Relaxed structures: IrPtSi2

One point defect at a time was put into IrPtSi2: Ir vacancy; Si-on-Ir antisite; C interstitial. The perfect cell has 32 atoms. Its lattice was held, and the atoms relaxed.

A neutral Ir vacancy in IrPtSi2 (P21/m), 32-atom cell, relaxed in PBE (VASP):
31
Lattice="-5.4347 0 -6.0597 5.5095 0 -6.1296 -5.4721 -7.1632 0.035" pbc="T T T"
Si -1.592 -2.654 -11.673
Ir 0.075 -0.793 -10.967
Pt -2.672 -4.437 -10.376
Si -4.476 -6.268 -9.509
Si -0.943 -4.51 -8.653
Si -6.317 -4.464 -8.589
Si -0.845 -0.909 -8.624
Pt -8.248 -6.268 -7.852
Pt -2.534 -6.268 -7.926
Pt -2.727 -2.671 -7.894
Ir 0.017 -2.804 -7.302
Ir -5.455 -2.568 -7.267
Ir -5.399 -6.268 -7.235
Si -3.761 -4.468 -6.568
Si 1.711 -0.905 -6.603
Si -3.798 -0.846 -6.589
Si -1.551 -6.268 -5.699
Si -7.148 -6.268 -5.559
Si -1.629 -2.719 -5.578
Ir 0.037 -4.579 -4.873
Ir -5.433 -4.503 -4.806
Ir 0.039 -0.869 -4.841
Pt -2.681 -4.485 -4.257
Pt -2.709 -0.935 -4.282
Pt 2.791 -0.888 -4.292
Si 0.917 -2.7 -3.556
Si -4.415 -6.268 -3.539
Si -4.555 -2.673 -3.521
Si -0.98 -0.863 -2.558
Pt -2.764 -2.702 -1.8
Si -3.835 -4.526 -0.495

A neutral Si-on-Ir antisite in IrPtSi2 (P21/m), 32-atom cell, relaxed in PBE (VASP):
32
Lattice="-5.4347 0 -6.0597 5.5095 0 -6.1296 -5.4721 -7.1632 0.035" pbc="T T T"
Si -1.538 -2.663 -11.684
Ir 0.08 -0.738 -11.079
Pt -2.678 -4.451 -10.36
Si -4.457 -6.268 -9.524
Si -0.846 -4.449 -8.683
Si -6.332 -4.494 -8.612
Si -0.86 -0.878 -8.647
Pt -8.22 -6.268 -7.858
Pt -2.67 -2.764 -7.901
Pt -2.699 -6.268 -7.818
Ir -5.398 -2.681 -7.288
Ir 0.074 -2.691 -7.323
Ir -5.453 -6.268 -7.249
Si -3.776 -4.475 -6.561
Si -3.672 -0.956 -6.592
Si 1.696 -0.897 -6.596
Si -1.576 -2.709 -5.589
Si -7.15 -6.268 -5.549
Si -1.813 -6.268 -5.478
Ir 0.043 -4.635 -4.984
Ir 0.035 -0.888 -4.87
Ir -5.437 -4.484 -4.835
Pt -2.716 -0.921 -4.265
Pt -2.684 -4.396 -4.212
Pt 2.788 -0.976 -4.247
Si 0.92 -2.746 -3.58
Si -4.505 -6.268 -3.473
Si -4.552 -2.626 -3.545
Si -0.883 -0.923 -2.588
Pt -2.707 -2.609 -1.806
Si -5.658 -6.268 -1.173
Si -3.709 -4.416 -0.497

A neutral C interstitial in IrPtSi2 (P21/m), 32-atom cell, relaxed in PBE (VASP):
33
Lattice="-5.4347 0 -6.0597 5.5095 0 -6.1296 -5.4721 -7.1632 0.035" pbc="T T T"
Si -1.59 -2.673 -11.599
Ir 0.046 -0.854 -10.955
Pt -2.707 -4.477 -10.332
Si -4.533 -6.24 -9.588
Si -0.876 -4.477 -8.687
Si -6.274 -4.477 -8.569
Si -0.862 -0.866 -8.632
Pt -2.698 -6.336 -8.003
Pt -2.698 -2.618 -8.003
Pt -8.149 -6.397 -7.679
Ir 0.051 -2.694 -7.339
Ir -5.413 -6.26 -7.23
Ir -5.413 -2.693 -7.23
Si -3.692 -4.477 -6.605
Si 1.695 -0.838 -6.551
Si -3.777 -0.953 -6.516
Si -1.687 -6.307 -5.708
Si -1.687 -2.647 -5.708
Si -7.1 -6.281 -5.469
C -2.162 -4.477 -5.364
Ir -0.041 -4.477 -4.923
Ir 0.008 -0.937 -4.86
Ir -5.448 -4.477 -4.846
Pt 2.752 -0.769 -4.277
Pt -2.72 -1.022 -4.242
Si -4.573 -6.325 -3.476
Pt -2.998 -4.477 -3.527
Si 0.902 -2.714 -3.528
Si -4.573 -2.629 -3.476
Si -0.899 -0.925 -2.537
Pt -2.714 -2.557 -1.62
Ir -5.458 -6.26 -1.209
Si -3.762 -4.477 -0.447
